Computed properties of La2AsTe (R3m)

This crystal was built from Sc2AsTe (R3m) by replacing Sc by La.

How was it computed?
We optimised the atoms and lattice with plane-wave r2SCAN in our DFT code, keeping the symmetry. For comparison we relaxed it with PBEsol (our DFT code).

Computing times, on virtual CPUs of a shared AMD EPYC server
Method | k-points | One run
r2SCAN (our DFT code) | 11×11×11 | 1.9 min on 1 CPU
PBEsol (our DFT code) | 11×11×11 | 71 s on 1 CPU
SCAN+rVV10 (VASP) | 11×11×11 | not given
r2SCAN+SOC (our DFT code) | 11×11×11 | 2.4 min on 2 CPUs
HSE06 (our DFT code) | 9×9×9 | 68 s on 8 CPUs
One run is the wall time to compute the 4-atom cell from scratch, at fixed geometry with those k-points, plus any analysis of its bands, orbitals and charges, which differs between methods.

The plasma energy is the unscreened one, from the bands' slopes on the Fermi surface, which was sampled on a fine grid of its own, and not on the k-mesh. It is not the plasmon's energy, which is shifted by transitions between bands. Among metals that have been measured, Drude fits to optical data mostly come within 10% of such values for simple and noble metals. They are up to about 40% lower for transition metals and their compounds, and lower still for strongly correlated ones. The mean over directions is a root mean square, and can be far from the value in any one direction: here the values in the basal plane and along c differ by a factor of up to 2.4. The resistivity is only the part that phonons cause in a perfect, ordered crystal, by the Boltzmann equation with harmonic phonons and no thermal expansion. In tests, half of 74 compounds measured 1.1 to 2 times r2SCAN's value, or 1.2 to 2.1 times PBEsol's, in part from their defects. A quarter measured more, carbides often several times as much, and a few about a third less than was computed. The mean over directions is the inverse of the mean conductivity, and is near a polycrystal's value.

Where are the atoms?
The crystal is trigonal (R3m). Its primitive cell in extended XYZ format, in Å:
4
Lattice="4.3799 0 0 -2.1899 -3.7931 0 0 2.5287 -7.7603" pbc="T T T"
La 0 0 -0.019
La 0 0 -4.401
As 2.19 1.264 -6.057
Te 2.19 -1.264 -2.231

What does the calculation predict?
Property | r2SCAN | PBEsol
Formation energy (eV/atom) | −1.843 | −1.572
Volume per atom (Å³) | 32.23 | 30.78
Resistivity from phonons at 300 K (mean over directions), in μΩ cm | 68.8 | 57.1
Drude plasma energy (mean over directions), in eV | 2.59 | 2.66

It has no band gap in r2SCAN, and the states at the Fermi level are mainly La d. It has none in HSE06 either.

What is known of its stability?
At 0 K, r2SCAN finds no imaginary vibration in a supercell of 256 atoms.